Relaxed structures: TaNbN2

In TaNbN2, one N atom in 18 was replaced by C or O. All runs used one cell of 36 atoms, in which the atoms and the lattice relaxed.

C substituting for N in TaNbN2 (P-6), 1 in 18, relaxed in PBEsol:
36
Lattice="5.1833 0.0003 5.7958 -2.5917 4.5042 5.7961 -2.5914 -4.5032 5.7954" pbc="T T T"
Ta 0.001 0 1.457
N -1.016 -1.767 4.34
Ta -0.016 0.001 4.339
C 2.042 -0.001 4.346
N -1.006 1.775 4.34
Nb -2.588 -1.499 5.796
Nb -2.588 1.499 5.796
N -1.02 -1.75 7.247
Ta 0.003 0.001 7.247
N -1.01 1.757 7.246
N 1.583 -2.743 7.254
N -3.162 -0.006 7.253
N 2.03 -0.006 7.256
N 1.572 2.751 7.254
Nb -0.004 -3.002 8.7
Ta -2.593 -1.497 8.695
Ta 2.597 -1.5 8.692
Nb -2.593 1.498 8.695
Nb 2.597 1.501 8.693
Ta -0.004 3.001 8.701
N 1.592 -2.724 10.135
N -1.018 -1.74 10.136
N -3.174 -0.006 10.136
Ta 0.006 0 10.134
N 2.033 -0.006 10.136
N -1.007 1.748 10.136
N 1.581 2.731 10.135
Nb -0.001 -2.998 11.585
Nb -2.593 -1.498 11.591
Nb -2.593 1.5 11.591
Nb -0.002 3.001 11.585
N 1.591 -2.739 13.05
N -3.156 -0.005 13.039
Ta -0.005 0.001 13.05
N 1.579 2.747 13.05
Ta -0.024 0.001 15.931

O substituting for N in TaNbN2 (P-6), 1 in 18, relaxed in PBEsol:
36
Lattice="5.1935 0.0006 5.8023 -2.5963 4.4837 5.8024 -2.597 -4.4835 5.802" pbc="T T T"
Ta 0.002 0 1.461
N -1.031 -1.744 4.346
Ta -0.022 0 4.345
O 2.019 -0.011 4.341
N -1.018 1.751 4.345
N 1.589 -2.723 7.257
N -1.02 -1.748 7.253
N -3.161 -0.007 7.261
Ta 0.003 -0.001 7.254
N 2.036 -0.006 7.254
N -1.007 1.755 7.254
N 1.577 2.731 7.258
Nb 0.01 -2.965 8.682
Ta -2.593 -1.496 8.703
Ta 2.594 -1.493 8.708
Nb -2.593 1.496 8.704
Nb 2.593 1.494 8.708
Ta 0.011 2.966 8.679
N 1.573 -2.738 10.149
N -1.017 -1.765 10.148
N -3.153 -0.007 10.147
Ta -0.007 0.001 10.148
N 2.02 -0.006 10.149
N -1.006 1.775 10.147
N 1.561 2.748 10.148
Nb 0.014 -2.966 11.627
Nb -2.595 -1.496 11.6
Nb 2.593 -1.495 11.604
Nb -2.595 1.496 11.602
Nb 2.593 1.497 11.604
Nb 0.013 2.969 11.626
N 1.589 -2.723 13.067
N -3.161 -0.007 13.067
Ta 0.003 0.001 13.062
N 1.577 2.731 13.067
Ta 0.012 0.001 15.951
